Computed properties of CoPd4Ga5 (P4/mmm)

CoPd4Ga5 was derived from CoPd4Al5 (P4/mmm) by replacing Al by Ga.

Structure relaxed by PBEsol in the program VASP. Relaxed separately: the machine-learned potential MACE-MPA-0.

Computing times, on virtual CPUs of a shared Intel Xeon server
Method | k-points | One run
PBEsol (VASP) | 11×11×2 | not given
r2SCAN (GPAW) | 11×11×2 | 7.2 min on 8 CPUs
MS-B86bl (VASP) | 11×11×2 | not given
MACE-MPA-0 | n/a | under 1 s on 1 CPU
PBEsol+DMFT (w2dynamics) | 12×12×2 | not given
One run is the wall time to compute the 10-atom cell from scratch, at fixed geometry with those k-points, plus any analysis of its bands, orbitals and charges, which differs between methods. DMFT's k-points and times are for primitive cells, which can have fewer atoms, and one run covers its bands and all the iterations of its loop.

The density of states is a broadened average over interpolated bands, and can be 20% or more from the value at the Fermi level itself. The spins were started parallel, and another order may lie lower.

The crystal is tetragonal (P4/mmm). Its primitive cell in fractional coordinates:
a, b, c = 2.971, 2.971, 15.647 Å; α, β, γ = 90°, 90°, 90°
Ga 0.5 0.5 0.5
Ga 0.5 0.5 0.0864
Ga 0.5 0.5 0.9136
Ga 0.5 0.5 0.2936
Ga 0.5 0.5 0.7064
Co 0 0 0
Pd 0 0 0.1889
Pd 0 0 0.8111
Pd 0 0 0.3971
Pd 0 0 0.6029

Property | Method and value
Formation energy (eV/atom) | PBEsol gives −0.530, MACE-MPA-0 gives −0.506
Spin moment per atom (μB) | PBEsol gives 0.07
Volume per atom (Å³) | PBEsol gives 13.81, MACE-MPA-0 gives 14.34
Bulk modulus (GPa) | MACE-MPA-0 gives 130
Density of states at E_F (states/eV per atom) | PBEsol gives 0.42

It has no band gap in PBEsol, and the states at the Fermi level are mainly Pd d and Co d. Dynamical mean-field theory (PBEsol+DMFT in w2dynamics; U = 7.3 eV and J = 0.88 eV on Co d) describes the paramagnet at 600 K. Such results depend on U and J. The paramagnet is a Fermi liquid. It has a mass enhancement of 1.3 and no large unscreened d moment.

At 0 K, MACE-MPA-0 finds it unstable, with imaginary vibration in a supercell of 40 atoms (down to 36i cm⁻¹).